Computed properties of ZrCo2Ni4 (I4/mmm)

The starting structure is a calculated one from the Alexandria database (agm005943822).

PBEsol: plane-wave DFT (our DFT code), gave the structure
HSE06: hybrid DFT (our DFT code), at the PBEsol geometry
PET-OMat-S: machine-learned potential, relaxed for itself
r2SCAN: meta-GGA DFT (VASP), at the PBEsol geometry

Computing times, on virtual CPUs of a shared AMD EPYC server
Method | k-points | One run
PBEsol (our DFT code) | 10×10×10 | 88 s on 1 CPU
r2SCAN (VASP) | 10×10×10 | not given
HSE06 (our DFT code) | 10×10×10 | 64 s on 16 CPUs
HISS (our DFT code) | 10×10×10 | 58 s on 16 CPUs
PET-OMat-S | n/a | under 1 s on 1 CPU
PBEsol+DMFT (w2dynamics) | 10×10×10 | not given
One run is the wall time to compute the 7-atom cell from scratch, at fixed geometry with those k-points, plus any analysis of its bands, orbitals and charges, which differs between methods. DMFT's k-points and times are for primitive cells, which can have fewer atoms, and one run covers its bands and all the iterations of its loop.

HSE06 tends to make a metal's bands too wide and its moments too large, so a GGA is often nearer to measurement. The density of states is a broadened average over interpolated bands, and can be 20% or more from the value at the Fermi level itself. The spins were started parallel, and another order may lie lower.

Property | Method and value
Formation energy (eV/atom) | PBEsol gives −0.223, PET-OMat-S gives −0.213
Spin moment per atom (μB) | PBEsol gives 0.53, HSE06 gives 0.70, r2SCAN gives 0.65
Volume per atom (Å³) | PBEsol gives 11.81, PET-OMat-S gives 12.27
Bulk modulus (GPa) | PBEsol gives 208, PET-OMat-S gives 178
Density of states at E_F (states/eV per atom) | PBEsol gives 1.11, HSE06 gives 0.47, r2SCAN gives 0.86
Shear modulus (GPa) | PBEsol gives 79, PET-OMat-S gives 67
Debye temperature from elasticity (K) | PBEsol gives 436, PET-OMat-S gives 404
Highest phonon at Γ (cm⁻¹) | PBEsol gives 344, PET-OMat-S gives 322

It has no band gap in PBEsol, and the states at the Fermi level are mainly Ni d and Co d. It has none in HSE06 or HISS either. Dynamical mean-field theory (PBEsol+DMFT in w2dynamics; U = 7.3 eV and J = 0.88 eV on Co d; U = 8.5 eV and J = 0.93 eV on Ni d) describes the paramagnet at 600 K. Such results depend on U and J. The paramagnet is a Fermi liquid. It has a mass enhancement of 1.9 and no large unscreened d moment.

At 0 K, PBEsol finds no imaginary vibration at the zone centre.

The crystal is tetragonal (I4/mmm). Its primitive cell in extended XYZ format, in Å:
7
Lattice="-2.9948 2.9948 2.3042 2.9948 -2.9948 2.3042 2.9948 2.9948 -2.3042" pbc="T T T"
Co 0 2.995 1.152
Co 2.995 0 1.152
Ni 1.823 1.823 0
Ni 1.172 1.172 2.304
Ni 1.172 -1.172 2.304
Ni -1.172 1.172 2.304
Zr 0 0 0